Relaxed structures: CsK3Mg2Pb2

The amount of Tl in CsK3Mg2Pb2 was varied, by putting it in place of one Pb atom (7-fold site) in cells of 32 and 16 atoms. In each cell the atoms and the lattice relaxed.

CsK3Mg2Pb2 (Pm), relaxed in r2SCAN+rVV10 (our DFT code):
{"group": "Pm", "cell": {"a": 7.022, "b": 6.574, "c": 7.387, "beta": 104.09}, "sites": [["Cs", "1a", 0.9939, 0, 0.9962], ["K", "1a", 0.3428, 0, 0.6632], ["K", "1b", 0.0809, 0.5, 0.3812], ["K", "1b", 0.7306, 0.5, 0.7126], ["Mg", "2c", 0.5423, 0.2508, 0.1905], ["Pb", "1a", 0.7848, 0, 0.462], ["Pb", "1b", 0.2924, 0.5, 0.9225]]}

CsK3Mg2Pb2 (Pm), relaxed in HSE06 (our DFT code):
{"group": "Pm", "cell": {"a": 7.138, "b": 6.648, "c": 7.451, "beta": 104.15}, "sites": [["Cs", "1a", 0.9961, 0, 0.9982], ["K", "1a", 0.348, 0, 0.6634], ["K", "1b", 0.0784, 0.5, 0.3789], ["K", "1b", 0.7242, 0.5, 0.7099], ["Mg", "2c", 0.5428, 0.2498, 0.1905], ["Pb", "1a", 0.784, 0, 0.4606], ["Pb", "1b", 0.2935, 0.5, 0.9267]]}

Tl substituting for Pb (7-fold site) in CsK3Mg2Pb2 (Pm), 12.5% Tl, relaxed in r2SCAN (our DFT code):
32
Lattice="5.3757 6.6507 7.1761 -5.3757 6.6507 -7.1761 -8.8694 0 7.1971" pbc="T T T"
Cs -5.366 6.651 -7.159
Pb -4.783 6.651 -3.288
Mg -3.539 4.971 -1.37
Mg -3.539 8.33 -1.37
Cs -7.112 6.651 0.047
Cs 0.011 6.651 0.065
Pb -2.221 3.355 0.555
Pb -2.221 9.947 0.555
K -5.678 3.325 2.067
K 1.417 3.275 2.073
K -5.678 9.977 2.067
K 1.417 10.026 2.073
K -3.074 6.651 2.417
K -10.178 6.651 2.451
Pb -6.538 6.651 3.904
Tl 0.495 6.651 3.941
K -1.649 3.281 4.431
K -1.649 10.021 4.431
K -8.759 3.339 4.462
K -8.759 9.962 4.462
Mg -5.273 1.672 5.822
Mg -5.283 4.99 5.827
Mg 1.937 4.984 5.776
Mg -5.283 8.312 5.827
Mg 1.937 8.317 5.776
Mg -5.273 11.629 5.822
Cs -1.693 6.651 7.188
Pb -3.986 3.338 7.73
Pb -3.986 9.964 7.73
K 2.33 6.651 9.549
K -4.779 6.651 9.646
Pb -1.117 6.651 11.062

Tl substituting for Pb (7-fold site) in CsK3Mg2Pb2 (Pm), 12.5% Tl, relaxed in PBEsol (our DFT code):
32
Lattice="5.3328 6.585 7.0841 -5.3328 6.585 -7.0841 -8.767 0 7.0812" pbc="T T T"
Pb -4.777 6.585 -3.281
Mg -3.508 4.922 -1.35
Mg -3.508 8.248 -1.35
Cs -7.05 6.585 0.009
Cs 0.005 6.585 0.011
Pb -2.137 3.322 0.569
Pb -2.137 9.848 0.569
K -5.59 3.291 2.023
K 1.441 3.254 2.04
K -5.59 9.879 2.023
K 1.441 9.916 2.04
K -10.095 6.585 2.409
K -3.058 6.585 2.387
Pb -6.498 6.585 3.799
Tl 0.481 6.585 3.829
K -1.627 3.25 4.39
K -8.666 3.297 4.399
K -8.666 9.873 4.399
K -1.627 9.92 4.39
Mg -5.215 1.65 5.738
Mg -5.221 4.94 5.738
Mg 1.905 4.946 5.724
Mg -5.221 8.23 5.738
Mg 1.905 8.224 5.724
Mg -5.215 11.52 5.738
Cs -1.684 6.585 7.065
Pb -3.878 3.302 7.636
Pb -3.878 9.868 7.636
K 2.296 6.585 9.444
K -4.745 6.585 9.506
Pb -1.137 6.585 10.872
Cs -3.434 6.585 14.161

Tl substituting for Pb (7-fold site) in CsK3Mg2Pb2 (Pm), 12.5% Tl, relaxed in r2SCAN+rVV10 (our DFT code):
32
Lattice="5.3224 6.5978 7.1247 -5.3224 6.5978 -7.1247 -8.7678 0 7.1353" pbc="T T T"
Pb -4.748 6.598 -3.282
Mg -3.502 4.935 -1.363
Mg -3.502 8.261 -1.363
Cs -14.079 6.598 0.024
Cs -7.033 6.598 0.042
Cs 0.019 6.598 0.081
Pb -2.186 3.329 0.563
Pb -2.186 9.867 0.563
K 1.389 3.242 2.048
K -5.628 3.299 2.034
K -5.628 9.896 2.034
K 1.389 9.953 2.048
K -10.056 6.598 2.431
K -3.036 6.598 2.406
Pb -6.479 6.598 3.859
Tl 0.457 6.598 3.916
K -8.661 3.318 4.418
K -1.638 3.254 4.393
K -8.661 9.877 4.418
K -1.638 9.941 4.393
Mg 1.932 4.932 5.714
Mg 1.932 8.264 5.714
Mg -5.207 1.66 5.777
Mg -5.218 4.951 5.78
Mg -5.218 8.244 5.78
Mg -5.207 11.535 5.777
Cs -1.653 6.598 7.134
Pb -3.926 3.316 7.691
Pb -3.926 9.879 7.691
K 2.326 6.598 9.478
K -4.71 6.598 9.574
Pb -1.101 6.598 10.963

Tl substituting for Pb (7-fold site) in CsK3Mg2Pb2 (Pm), 12.5% Tl, relaxed in HSE06 (our DFT code):
32
Lattice="5.5423 6.674 7.2449 -5.5423 6.674 -7.2449 -8.9275 0 7.1036" pbc="T T T"
Pb -4.902 6.674 -3.35
Mg -3.624 5.003 -1.432
Mg -3.624 8.345 -1.432
Cs -7.247 6.674 -0.019
Cs -0.012 6.674 0.072
Pb -2.248 3.384 0.458
Pb -2.248 9.964 0.458
K -5.678 3.339 2.017
K -5.678 10.009 2.017
K 1.506 3.262 2.092
K 1.506 10.086 2.092
K -10.358 6.674 2.361
K -3.159 6.674 2.369
Pb -6.593 6.674 3.853
Tl 0.499 6.674 4.002
K -1.633 3.279 4.414
K -8.812 3.367 4.375
K -8.812 9.981 4.375
K -1.633 10.069 4.414
Mg -5.279 1.678 5.79
Mg -5.298 5.025 5.775
Mg 2.043 4.976 5.779
Mg -5.298 8.323 5.775
Mg 2.043 8.372 5.779
Mg -5.279 11.67 5.79
Cs -1.634 6.674 7.209
Cs 5.505 6.674 7.255
Pb -3.963 3.378 7.67
Pb -3.963 9.97 7.67
K -4.768 6.674 9.626
K 2.429 6.674 9.588
Pb -0.977 6.674 11.105

Tl substituting for Pb (7-fold site) in CsK3Mg2Pb2 (Pm), 25% Tl, relaxed in r2SCAN (our DFT code):
16
Lattice="5.4306 0 7.1711 -7.1376 6.677 -0.0331 -7.1376 -6.677 -0.0331" pbc="T T T"
Cs -0.011 0 0.063
Pb -9.36 -3.294 0.507
Pb -9.36 3.294 0.507
K -5.691 -3.28 2.021
K -5.691 3.28 2.021
K -10.17 0 2.388
K -3.081 0 2.363
Pb -6.523 0 3.843
Tl 0.554 0 3.923
K -1.614 -3.39 4.393
K -1.614 3.39 4.393
Mg -5.258 -1.677 5.754
Mg 1.954 -1.683 5.785
Mg -5.258 1.677 5.754
Mg 1.954 1.683 5.785
Cs -1.672 0 7.119

Tl substituting for Pb (7-fold site) in CsK3Mg2Pb2 (Pm), 25% Tl, relaxed in PBEsol (our DFT code):
16
Lattice="5.3831 0 7.0804 -7.0594 6.6087 -0.0448 -7.0594 -6.6087 -0.0448" pbc="T T T"
Cs -0.025 0 0.025
Pb -9.2 -3.262 0.51
Pb -9.2 3.262 0.51
K -5.597 -3.257 1.978
K -5.597 3.257 1.978
K -10.081 0 2.341
K -3.066 0 2.346
Pb -6.49 0 3.746
Tl 0.521 0 3.828
K -1.591 -3.351 4.35
K -1.591 3.351 4.35
Mg -5.193 -1.66 5.671
Mg 1.933 -1.663 5.713
Mg -5.193 1.66 5.671
Mg 1.933 1.663 5.713
Cs -1.643 0 6.995

Tl substituting for Pb (7-fold site) in CsK3Mg2Pb2 (Pm), 25% Tl, relaxed in r2SCAN+rVV10 (our DFT code):
16
Lattice="5.375 0 7.1121 -7.0607 6.6196 -0.0358 -7.0607 -6.6196 -0.0358" pbc="T T T"
Cs -0.004 0 0.071
Pb -9.244 -3.266 0.518
Pb -9.244 3.266 0.518
K -5.642 -3.251 1.988
K -5.642 3.251 1.988
K -3.036 0 2.349
K -10.056 0 2.371
Pb -6.468 0 3.794
Tl 0.526 0 3.88
K -1.598 -3.357 4.354
K -1.598 3.357 4.354
Mg -5.198 -1.665 5.703
Mg 1.942 -1.669 5.731
Mg -5.198 1.665 5.703
Mg 1.942 1.669 5.731
Cs -1.645 0 7.055

Tl substituting for Pb (7-fold site) in CsK3Mg2Pb2 (Pm), 25% Tl, relaxed in HSE06 (VASP):
16
Lattice="5.5012 0 7.1957 -7.2098 6.7262 -0.0489 -7.2098 -6.7262 -0.0489" pbc="T T T"
Cs -0.038 0 0.032
Pb -9.444 -3.305 0.475
Pb -9.444 3.305 0.475
K -5.715 -3.292 2.017
K -5.715 3.292 2.017
K -10.264 0 2.372
K -3.15 0 2.376
Pb -6.583 0 3.844
Tl 0.576 0 3.934
K -1.619 -3.428 4.398
K -1.619 3.428 4.398
Mg -5.306 -1.684 5.755
Mg 1.987 -1.713 5.815
Mg -5.306 1.684 5.755
Mg 1.987 1.713 5.815
Cs -1.68 0 7.103
